Relaxed structures: SrAgSi

In SrAgSi, one Si atom in 8 was replaced by Ga, Ge or As. All runs used one cell of 24 atoms, in which the atoms and the lattice relaxed.

SrAgSi (P63/mmc), relaxed in r2SCAN+D3(BJ)-ATM:
{"group": "P6_3/mmc", "cell": {"a": 4.321, "c": 9.233}, "sites": [["Ag", "2d", "1/3", "2/3", 0.75], ["Si", "2c", "1/3", "2/3", 0.25], ["Sr", "2a", 0, 0, 0]]}

Ga substituting for Si in SrAgSi (P63/mmc), 1 in 8, relaxed in r2SCAN:
{"group": "P-6m2", "cell": {"a": 8.753, "c": 9.175}, "sites": [["Ag", "1a", 0, 0, 0], ["Ag", "1f", "2/3", "1/3", 0.5], ["Ag", "3j", 0.0011, 0.5005, 0], ["Ag", "3k", 0.1705, 0.3411, 0.5], ["Ga", "1b", 0, 0, 0.5], ["Si", "1e", "2/3", "1/3", 0], ["Si", "3j", 0.1659, 0.3318, 0], ["Si", "3k", 0.5014, 0.0027, 0.5], ["Sr", "2h", "1/3", "2/3", 0.2469], ["Sr", "6n", 0.3418, 0.1709, 0.2475]]}

Ga substituting for Si in SrAgSi (P63/mmc), 1 in 8, relaxed in PBEsol:
{"group": "P-6m2", "cell": {"a": 8.693, "c": 8.979}, "sites": [["Ag", "1a", 0, 0, 0], ["Ag", "1f", "2/3", "1/3", 0.5], ["Ag", "3j", 0.0012, 0.5006, 0], ["Ag", "3k", 0.1709, 0.3418, 0.5], ["Ga", "1b", 0, 0, 0.5], ["Si", "1e", "2/3", "1/3", 0], ["Si", "3j", 0.1657, 0.3313, 0], ["Si", "3k", 0.5014, 0.0028, 0.5], ["Sr", "2h", "1/3", "2/3", 0.2465], ["Sr", "6n", 0.3418, 0.1709, 0.2479]]}

Ga substituting for Si in SrAgSi (P63/mmc), 1 in 8, relaxed in r2SCAN+D3(BJ)-ATM:
{"group": "P-6m2", "cell": {"a": 8.725, "c": 9.092}, "sites": [["Ag", "1a", 0, 0, 0], ["Ag", "1f", "2/3", "1/3", 0.5], ["Ag", "3j", 0.0015, 0.5007, 0], ["Ag", "3k", 0.1704, 0.3409, 0.5], ["Ga", "1b", 0, 0, 0.5], ["Si", "1e", "2/3", "1/3", 0], ["Si", "3j", 0.1656, 0.3313, 0], ["Si", "3k", 0.5012, 0.0024, 0.5], ["Sr", "2h", "1/3", "2/3", 0.2468], ["Sr", "6n", 0.3421, 0.171, 0.2478]]}

Ga substituting for Si in SrAgSi (P63/mmc), 1 in 8, relaxed in HSE06:
{"group": "P-6m2", "cell": {"a": 8.818, "c": 9.133}, "sites": [["Ag", "1a", 0, 0, 0], ["Ag", "1f", "2/3", "1/3", 0.5], ["Ag", "3j", 0.0016, 0.5008, 0], ["Ag", "3k", 0.1711, 0.3423, 0.5], ["Ga", "1b", 0, 0, 0.5], ["Si", "1e", "2/3", "1/3", 0], ["Si", "3j", 0.1654, 0.3309, 0], ["Si", "3k", 0.5017, 0.0033, 0.5], ["Sr", "2h", "1/3", "2/3", 0.2465], ["Sr", "6n", 0.3459, 0.173, 0.2467]]}

Ge substituting for Si in SrAgSi (P63/mmc), 1 in 8, relaxed in r2SCAN:
{"group": "P-6m2", "cell": {"a": 8.692, "c": 9.305}, "sites": [["Ag", "1a", 0, 0, 0], ["Ag", "1f", "2/3", "1/3", 0.5], ["Ag", "3j", 0.5, 0.0001, 0], ["Ag", "3k", 0.1704, 0.3408, 0.5], ["Ge", "1b", 0, 0, 0.5], ["Si", "1e", "2/3", "1/3", 0], ["Si", "3j", 0.1666, 0.3332, 0], ["Si", "3k", 0.501, 0.002, 0.5], ["Sr", "2h", "1/3", "2/3", 0.2487], ["Sr", "6n", 0.3334, 0.1667, 0.2499]]}

Ge substituting for Si in SrAgSi (P63/mmc), 1 in 8, relaxed in PBEsol:
{"group": "P-6m2", "cell": {"a": 8.625, "c": 9.144}, "sites": [["Ag", "1a", 0, 0, 0], ["Ag", "1f", "2/3", "1/3", 0.5], ["Ag", "3j", 0, 0.5, 0], ["Ag", "3k", 0.1704, 0.3408, 0.5], ["Ge", "1b", 0, 0, 0.5], ["Si", "1e", "2/3", "1/3", 0], ["Si", "3j", 0.1666, 0.3332, 0], ["Si", "3k", 0.5011, 0.0022, 0.5], ["Sr", "2h", "1/3", "2/3", 0.2487], ["Sr", "6n", 0.3336, 0.1668, 0.2497]]}

Ge substituting for Si in SrAgSi (P63/mmc), 1 in 8, relaxed in r2SCAN+D3(BJ)-ATM:
{"group": "P-6m2", "cell": {"a": 8.668, "c": 9.213}, "sites": [["Ag", "1a", 0, 0, 0], ["Ag", "1f", "2/3", "1/3", 0.5], ["Ag", "3j", 0.5, 0, 0], ["Ag", "3k", 0.1704, 0.3409, 0.5], ["Ge", "1b", 0, 0, 0.5], ["Si", "1e", "2/3", "1/3", 0], ["Si", "3j", 0.1666, 0.3332, 0], ["Si", "3k", 0.5011, 0.0022, 0.5], ["Sr", "2h", "1/3", "2/3", 0.2488], ["Sr", "6n", 0.3333, 0.1666, 0.2498]]}

Ge substituting for Si in SrAgSi (P63/mmc), 1 in 8, relaxed in HSE06:
{"group": "P-6m2", "cell": {"a": 8.711, "c": 9.371}, "sites": [["Ag", "1a", 0, 0, 0], ["Ag", "1f", "2/3", "1/3", 0.5], ["Ag", "3j", 0.5, 0.0001, 0], ["Ag", "3k", 0.1705, 0.3409, 0.5], ["Ge", "1b", 0, 0, 0.5], ["Si", "1e", "2/3", "1/3", 0], ["Si", "3j", 0.1666, 0.3333, 0], ["Si", "3k", 0.5012, 0.0023, 0.5], ["Sr", "2h", "1/3", "2/3", 0.2486], ["Sr", "6n", 0.3336, 0.1668, 0.2497]]}

As substituting for Si in SrAgSi (P63/mmc), 1 in 8, relaxed in r2SCAN:
{"group": "P-6m2", "cell": {"a": 8.732, "c": 9.165}, "sites": [["Ag", "1a", 0, 0, 0], ["Ag", "1f", "2/3", "1/3", 0.5], ["Ag", "3j", 0.5003, 0.0006, 0], ["Ag", "3k", 0.1711, 0.3422, 0.5], ["As", "1b", 0, 0, 0.5], ["Si", "1e", "2/3", "1/3", 0], ["Si", "3j", 0.166, 0.3321, 0], ["Si", "3k", 0.0007, 0.5003, 0.5], ["Sr", "2h", "1/3", "2/3", 0.2489], ["Sr", "6n", 0.3313, 0.1657, 0.2532]]}

As substituting for Si in SrAgSi (P63/mmc), 1 in 8, relaxed in PBEsol:
{"group": "P-6m2", "cell": {"a": 8.662, "c": 9.003}, "sites": [["Ag", "1a", 0, 0, 0], ["Ag", "1f", "2/3", "1/3", 0.5], ["Ag", "3j", 0.5003, 0.0006, 0], ["Ag", "3k", 0.1709, 0.3417, 0.5], ["As", "1b", 0, 0, 0.5], ["Si", "1e", "2/3", "1/3", 0], ["Si", "3j", 0.1661, 0.3322, 0], ["Si", "3k", 0.0001, 0.5, 0.5], ["Sr", "2h", "1/3", "2/3", 0.2486], ["Sr", "6n", 0.331, 0.1655, 0.2526]]}

As substituting for Si in SrAgSi (P63/mmc), 1 in 8, relaxed in r2SCAN+D3(BJ)-ATM:
{"group": "P-6m2", "cell": {"a": 8.716, "c": 9.049}, "sites": [["Ag", "1a", 0, 0, 0], ["Ag", "1f", "2/3", "1/3", 0.5], ["Ag", "3j", 0.5004, 0.0007, 0], ["Ag", "3k", 0.1713, 0.3426, 0.5], ["As", "1b", 0, 0, 0.5], ["Si", "1e", "2/3", "1/3", 0], ["Si", "3j", 0.1661, 0.3322, 0], ["Si", "3k", 0.0001, 0.5, 0.5], ["Sr", "2h", "1/3", "2/3", 0.2487], ["Sr", "6n", 0.3305, 0.1653, 0.2529]]}

As substituting for Si in SrAgSi (P63/mmc), 1 in 8, relaxed in HSE06:
{"group": "P-6m2", "cell": {"a": 8.746, "c": 9.234}, "sites": [["Ag", "1a", 0, 0, 0], ["Ag", "1f", "2/3", "1/3", 0.5], ["Ag", "3j", 0.5003, 0.0007, 0], ["Ag", "3k", 0.1701, 0.3402, 0.5], ["As", "1b", 0, 0, 0.5], ["Si", "1e", "2/3", "1/3", 0], ["Si", "3j", 0.166, 0.332, 0], ["Si", "3k", 0.0021, 0.501, 0.5], ["Sr", "2h", "1/3", "2/3", 0.2496], ["Sr", "6n", 0.3318, 0.1659, 0.2541]]}
